BaYbLuNiO5 (Imm2)

This crystal was derived from BaYb2NiO5 (Immm) by replacing 50% of the Yb by Lu in an ordered pattern.

Method
Structure relaxed by HSE06 in the program VASP. Relaxed separately: r2SCAN (VASP) and the machine-learned potential MACE-MPA-0.

Computing times, on virtual CPUs of a shared Intel Xeon server
Method | k-points | One run
HSE06 (VASP) | 3×3×3 | 16 min on 16 CPUs
r2SCAN (VASP) | 9×9×9 | 7.3 min on 16 CPUs
v2-sregTM (VASP) | 9×9×9 | 6.1 min on 12 CPUs
MACE-MPA-0 | n/a | under 1 s on 1 CPU
One run is the wall time to compute the 9-atom cell from scratch, at fixed geometry with those k-points, plus any analysis of its bands, orbitals and charges, which differs between methods. Semilocal runs correct the energies, forces and stresses of HSE06 (VASP) for a coarse k-mesh, and a single run's time leaves them out.

HSE06: The 4f electrons are frozen in the core as in Yb3+, so there are no 4f levels or moments. r2SCAN: The 4f electrons are frozen in the core as in Yb3+, so there are no 4f levels or moments. HSE06 (VASP): The Yb_3 pseudopotential probably shares the error of its neighbour Lu_3, which makes bonds to O and F up to about 1% shorter than in all-electron runs with the same functional, and volumes up to 4% smaller. r2SCAN (VASP): The Yb_3 pseudopotential probably shares the error of its neighbour Lu_3, which makes bonds to O and F up to about 1% shorter than in all-electron runs with the same functional, and volumes up to 4% smaller. The HSE06 k-mesh is coarse, which can put its gap about 0.1 eV off. The spins were started parallel, and another order may lie lower. A review of the runs doubts the volume per atom from HSE06 (VASP), PBEsol (VASP) and r2SCAN (VASP), as the pseudopotential, basis or grid may have caused an error.

Structure
The crystal is orthorhombic (Imm2). Its primitive cell in JSON:
{"lattice_angstrom": [[0.0, -3.7345, 0.0], [0.0, 0.0, 5.6735], [-5.5866, 1.8673, -2.8367]], "species": ["O", "O", "O", "O", "O", "Ni", "Ba", "Lu", "Yb"], "fractional": [[0.9991, 0.4991, 0.9983], [0.6516, 0.8925, 0.3032], [0.3488, 0.1108, 0.6976], [0.6516, 0.4108, 0.3032], [0.3488, 0.5868, 0.6976], [0.4994, 0.4994, 0.9987], [0.0004, 0.0004, 0.0008], [0.2033, 0.7033, 0.4066], [0.797, 0.297, 0.594]]}

Stability
At 0 K, MACE-MPA-0 finds no imaginary vibration in a supercell of 72 atoms.

Properties
Property | Method and value
Band gap (eV) | HSE06 gives 3.36, r2SCAN gives 1.45
Formation energy (eV/atom) | r2SCAN gives −3.117
Spin moment per atom (μB) | HSE06 gives 0.22, r2SCAN gives 0.22
Volume per atom (Å³) | HSE06 gives 13.15, r2SCAN gives 13.13, MACE-MPA-0 gives 13.25

In HSE06 the conduction edge is mainly Ba d and Yb d. PBEsol in the program VASP disagrees on the band gap, giving 0.00 eV.